GaAlS3 (Imma)

The starting structure is that of LaAlO3 (Imma), with O replaced by S and La replaced by Ga.

How was it computed?
PBEsol: plane-wave DFT (GPAW), gave the structure
PET-OMat-S: machine-learned potential, relaxed for itself

Computing times, on virtual CPUs of a shared server
Method | k-points | One run
PBEsol (GPAW) | 7×7×7 | 2.6 min on 2 CPUs
r2SCAN+rVV10 (VASP) | 7×7×7 | not given
PET-OMat-S | n/a | under 1 s on 1 CPU
One run is the wall time to compute the 10-atom cell from scratch, at fixed geometry with those k-points, plus any analysis of its bands, orbitals and charges, which differs between methods.

A machine-learned potential finds that this structure, once disturbed, distorts and gains at least 212 meV per atom. The density of states is a broadened average over interpolated bands, and can be 20% or more from the value at the Fermi level itself. The formation energy's elemental references include the S8 molecule.

Where are the atoms?
The crystal is orthorhombic (Imma). Its primitive cell in POSCAR format:
GaAlS3
1.0
-3.2715 4.7434 2.8935
3.2715 -4.7434 2.8935
3.2715 4.7434 -2.8935
Al S Ga
2 6 2
Direct
0.5 0.5 0
0 0.5 0.5
0.8368 0.5 0.8368
0.8368 0 0.3368
0.1632 0.5 0.1632
0.1632 0 0.6632
0.4259 0.6759 0.75
0.5741 0.3241 0.25
0.8182 0.0682 0.75
0.1818 0.9318 0.25

What does the calculation predict?
Method | Formation energy (eV/atom) | Volume per atom (Å³) | Density of states at E_F (states/eV per atom)
PBEsol | −0.724 | 17.96 | 0.12
PET-OMat-S | −0.652 | 18.53 | n/a

It has no band gap in PBEsol, and the states at the Fermi level are mainly S p.

What is known of its stability?
At 0 K, PET-OMat-S finds it unstable against strain.